Relaxed structures: MnO

A uniaxial stress strained MnO along [11-20]. Positive strain is tensile. The atoms and the rest of the lattice relaxed, so that the only stress is the imposed one.

MnO (R-3m), -2% uniaxial strain along [11-20], spin-polarized, relaxed in PBEsol (VASP):
{"group": "C2/m", "cell": {"a": 5.229, "b": 3.082, "c": 3.05, "beta": 122.63}, "sites": [["Mn", "2a", 0, 0, 0], ["O", "2d", 0, 0.5, 0.5]]}

MnO (R-3m), -1% uniaxial strain along [11-20], spin-polarized, relaxed in PBEsol (VASP):
{"group": "C2/m", "cell": {"a": 5.207, "b": 3.114, "c": 3.041, "beta": 122.65}, "sites": [["Mn", "2a", 0, 0, 0], ["O", "2d", 0, 0.5, 0.5]]}

MnO (R-3m), +1% uniaxial strain along [11-20], spin-polarized, relaxed in PBEsol (VASP):
{"group": "C2/m", "cell": {"a": 5.161, "b": 3.177, "c": 3.026, "beta": 122.77}, "sites": [["Mn", "2a", 0, 0, 0], ["O", "2d", 0, 0.5, 0.5]]}

MnO (R-3m), +2% uniaxial strain along [11-20], spin-polarized, relaxed in PBEsol (VASP):
{"group": "C2/m", "cell": {"a": 5.138, "b": 3.208, "c": 3.021, "beta": 122.87}, "sites": [["Mn", "2a", 0, 0, 0], ["O", "2d", 0, 0.5, 0.5]]}

MnO (R-3m), +2% uniaxial strain along [11-20], other dimensions held, spin-polarized, relaxed in PBEsol (VASP):
{"group": "C2/m", "cell": {"a": 5.184, "b": 3.208, "c": 3.032, "beta": 122.7}, "sites": [["Mn", "2a", 0, 0, 0], ["O", "2d", 0, 0.5, 0.5]]}
